Relaxed structures: RhNi2Sn

In RhNi2Sn, every Ni atom was replaced by Co, Pd or Pt. Each began in the structure of RhNi2Sn, and the atoms and the lattice relaxed within its symmetry.

RhNi2Sn (P4/mmm), spin-polarized, relaxed in r2SCAN (our DFT code):
{"group": "P4/mmm", "cell": {"a": 3.765, "c": 3.832}, "sites": [["Ni", "2e", 0, 0.5, 0.5], ["Rh", "1a", 0, 0, 0], ["Sn", "1c", 0.5, 0.5, 0]]}

RhNi2Sn (P4/mmm), spin-polarized, relaxed in optB88-vdW (VASP):
{"group": "P4/mmm", "cell": {"a": 3.808, "c": 3.843}, "sites": [["Ni", "2e", 0, 0.5, 0.5], ["Rh", "1a", 0, 0, 0], ["Sn", "1c", 0.5, 0.5, 0]]}

RhNi2Sn (P4/mmm), spin-polarized, relaxed in r2SCAN+rVV10 (our DFT code):
{"group": "P4/mmm", "cell": {"a": 3.754, "c": 3.813}, "sites": [["Ni", "2e", 0, 0.5, 0.5], ["Rh", "1a", 0, 0, 0], ["Sn", "1c", 0.5, 0.5, 0]]}

RhNi2Sn (P4/mmm), spin-polarized, relaxed in HSE06 (our DFT code):
{"group": "P4/mmm", "cell": {"a": 3.757, "c": 3.873}, "sites": [["Ni", "2e", 0, 0.5, 0.5], ["Rh", "1a", 0, 0, 0], ["Sn", "1c", 0.5, 0.5, 0]]}

RhNi2Sn (P4/mmm), spin-polarized, relaxed in HSEsol (our DFT code):
{"group": "P4/mmm", "cell": {"a": 3.723, "c": 3.821}, "sites": [["Ni", "2e", 0, 0.5, 0.5], ["Rh", "1a", 0, 0, 0], ["Sn", "1c", 0.5, 0.5, 0]]}

RhCo2Sn (P4/mmm), spin-polarized, unstable to distortion according to a learned potential, relaxed in PBEsol (our DFT code):
{"group": "P4/mmm", "cell": {"a": 3.752, "c": 3.819}, "sites": [["Co", "2e", 0, 0.5, 0.5], ["Rh", "1a", 0, 0, 0], ["Sn", "1c", 0.5, 0.5, 0]]}

RhCo2Sn (P4/mmm), spin-polarized, unstable to distortion according to a learned potential, relaxed in optB88-vdW (VASP):
{"group": "P4/mmm", "cell": {"a": 3.79, "c": 3.892}, "sites": [["Co", "2e", 0, 0.5, 0.5], ["Rh", "1a", 0, 0, 0], ["Sn", "1c", 0.5, 0.5, 0]]}

RhCo2Sn (P4/mmm), spin-polarized, unstable to distortion according to a learned potential, relaxed in r2SCAN+rVV10 (our DFT code):
{"group": "P4/mmm", "cell": {"a": 3.79, "c": 3.901}, "sites": [["Co", "2e", 0, 0.5, 0.5], ["Rh", "1a", 0, 0, 0], ["Sn", "1c", 0.5, 0.5, 0]]}

RhCo2Sn (P4/mmm), spin-polarized, unstable to distortion according to a learned potential, relaxed in HSE06 (our DFT code):
{"group": "P4/mmm", "cell": {"a": 3.81, "c": 3.964}, "sites": [["Co", "2e", 0, 0.5, 0.5], ["Rh", "1a", 0, 0, 0], ["Sn", "1c", 0.5, 0.5, 0]]}

RhCo2Sn (P4/mmm), spin-polarized, unstable to distortion according to a learned potential, relaxed in HSEsol (our DFT code):
{"group": "P4/mmm", "cell": {"a": 3.773, "c": 3.912}, "sites": [["Co", "2e", 0, 0.5, 0.5], ["Rh", "1a", 0, 0, 0], ["Sn", "1c", 0.5, 0.5, 0]]}

RhPd2Sn (P4/mmm), relaxed in PBEsol (our DFT code):
{"group": "P4/mmm", "cell": {"a": 3.9, "c": 4.052}, "sites": [["Pd", "2e", 0, 0.5, 0.5], ["Rh", "1a", 0, 0, 0], ["Sn", "1c", 0.5, 0.5, 0]]}

RhPd2Sn (P4/mmm), relaxed in optB88-vdW (VASP):
{"group": "P4/mmm", "cell": {"a": 3.956, "c": 4.117}, "sites": [["Pd", "2e", 0, 0.5, 0.5], ["Rh", "1a", 0, 0, 0], ["Sn", "1c", 0.5, 0.5, 0]]}

RhPd2Sn (P4/mmm), relaxed in r2SCAN+rVV10 (our DFT code):
{"group": "P4/mmm", "cell": {"a": 3.906, "c": 4.067}, "sites": [["Pd", "2e", 0, 0.5, 0.5], ["Rh", "1a", 0, 0, 0], ["Sn", "1c", 0.5, 0.5, 0]]}

RhPd2Sn (P4/mmm), relaxed in HSE06 (our DFT code):
{"group": "P4/mmm", "cell": {"a": 3.915, "c": 4.067}, "sites": [["Pd", "2e", 0, 0.5, 0.5], ["Rh", "1a", 0, 0, 0], ["Sn", "1c", 0.5, 0.5, 0]]}

RhPd2Sn (P4/mmm), relaxed in HSEsol (our DFT code):
{"group": "P4/mmm", "cell": {"a": 3.88, "c": 4.025}, "sites": [["Pd", "2e", 0, 0.5, 0.5], ["Rh", "1a", 0, 0, 0], ["Sn", "1c", 0.5, 0.5, 0]]}

RhPt2Sn (P4/mmm), relaxed in PBEsol (our DFT code):
{"group": "P4/mmm", "cell": {"a": 3.929, "c": 4.047}, "sites": [["Pt", "2e", 0, 0.5, 0.5], ["Rh", "1a", 0, 0, 0], ["Sn", "1c", 0.5, 0.5, 0]]}

RhPt2Sn (P4/mmm), relaxed in optB88-vdW (VASP):
{"group": "P4/mmm", "cell": {"a": 3.988, "c": 4.107}, "sites": [["Pt", "2e", 0, 0.5, 0.5], ["Rh", "1a", 0, 0, 0], ["Sn", "1c", 0.5, 0.5, 0]]}

RhPt2Sn (P4/mmm), relaxed in r2SCAN+rVV10 (our DFT code):
{"group": "P4/mmm", "cell": {"a": 3.936, "c": 4.047}, "sites": [["Pt", "2e", 0, 0.5, 0.5], ["Rh", "1a", 0, 0, 0], ["Sn", "1c", 0.5, 0.5, 0]]}

RhPt2Sn (P4/mmm), relaxed in HSE06 (our DFT code):
{"group": "P4/mmm", "cell": {"a": 3.935, "c": 4.045}, "sites": [["Pt", "2e", 0, 0.5, 0.5], ["Rh", "1a", 0, 0, 0], ["Sn", "1c", 0.5, 0.5, 0]]}

RhPt2Sn (P4/mmm), relaxed in HSEsol (our DFT code):
{"group": "P4/mmm", "cell": {"a": 3.905, "c": 4.014}, "sites": [["Pt", "2e", 0, 0.5, 0.5], ["Rh", "1a", 0, 0, 0], ["Sn", "1c", 0.5, 0.5, 0]]}

RhPd2Sn (P4/mmm), held on the lattice of RhNi2Sn, relaxed in r2SCAN (our DFT code):
{"group": "P4/mmm", "cell": {"a": 3.765, "c": 3.832}, "sites": [["Pd", "2e", 0, 0.5, 0.5], ["Rh", "1a", 0, 0, 0], ["Sn", "1c", 0.5, 0.5, 0]]}

RhPd2Sn (P4/mmm), held on the lattice of RhNi2Sn, relaxed in PBEsol (our DFT code):
{"group": "P4/mmm", "cell": {"a": 3.76, "c": 3.776}, "sites": [["Pd", "2e", 0, 0.5, 0.5], ["Rh", "1a", 0, 0, 0], ["Sn", "1c", 0.5, 0.5, 0]]}

RhPd2Sn (P4/mmm), held on the lattice of RhNi2Sn, relaxed in optB88-vdW (VASP):
{"group": "P4/mmm", "cell": {"a": 3.808, "c": 3.843}, "sites": [["Pd", "2e", 0, 0.5, 0.5], ["Rh", "1a", 0, 0, 0], ["Sn", "1c", 0.5, 0.5, 0]]}

RhPd2Sn (P4/mmm), held on the lattice of RhNi2Sn, relaxed in r2SCAN+rVV10 (our DFT code):
{"group": "P4/mmm", "cell": {"a": 3.754, "c": 3.814}, "sites": [["Pd", "2e", 0, 0.5, 0.5], ["Rh", "1a", 0, 0, 0], ["Sn", "1c", 0.5, 0.5, 0]]}

RhPd2Sn (P4/mmm), held on the lattice of RhNi2Sn, relaxed in HSE06 (our DFT code):
{"group": "P4/mmm", "cell": {"a": 3.757, "c": 3.873}, "sites": [["Pd", "2e", 0, 0.5, 0.5], ["Rh", "1a", 0, 0, 0], ["Sn", "1c", 0.5, 0.5, 0]]}

RhPd2Sn (P4/mmm), held on the lattice of RhNi2Sn, relaxed in HSEsol (our DFT code):
{"group": "P4/mmm", "cell": {"a": 3.723, "c": 3.821}, "sites": [["Pd", "2e", 0, 0.5, 0.5], ["Rh", "1a", 0, 0, 0], ["Sn", "1c", 0.5, 0.5, 0]]}
